Relaxed structures: UAu2

In UAu2, every U atom was replaced by Zr, La or Lu. Each began in the structure of UAu2, and the atoms and the lattice relaxed within its symmetry.

ZrAu2 (Cmmm), relaxed in PBEsol (our DFT code):
{"group": "Cmmm", "cell": {"a": 4.677, "b": 8.09, "c": 2.856}, "sites": [["Au", "4j", 0, 0.3332, 0.5], ["Zr", "2a", 0, 0, 0]]}

ZrAu2 (Cmmm), relaxed in BEEF-vdW (VASP):
{"group": "Cmmm", "cell": {"a": 4.779, "b": 8.258, "c": 2.928}, "sites": [["Au", "4j", 0, 0.3331, 0.5], ["Zr", "2a", 0, 0, 0]]}

ZrAu2 (Cmmm), relaxed in r2SCAN (VASP):
{"group": "Cmmm", "cell": {"a": 4.717, "b": 8.156, "c": 2.891}, "sites": [["Au", "4j", 0, 0.3331, 0.5], ["Zr", "2a", 0, 0, 0]]}

LaAu2 (Cmmm), relaxed in PBEsol (our DFT code):
{"group": "Cmmm", "cell": {"a": 4.734, "b": 8.177, "c": 3.599}, "sites": [["Au", "4j", 0, 0.3332, 0.5], ["La", "2a", 0, 0, 0]]}

LuAu2 (P6/mmm), relaxed in PBEsol (our DFT code):
{"group": "P6/mmm", "cell": {"a": 4.638, "c": 3.204}, "sites": [["Au", "2d", "1/3", "2/3", 0.5], ["Lu", "1a", 0, 0, 0]]}

LuAu2 (Cmmm), held on the lattice of UAu2, relaxed in PBEsol (our DFT code):
{"group": "Cmmm", "cell": {"a": 4.807, "b": 8.309, "c": 2.926}, "sites": [["Au", "4j", 0, 0.3331, 0.5], ["Lu", "2a", 0, 0, 0]]}
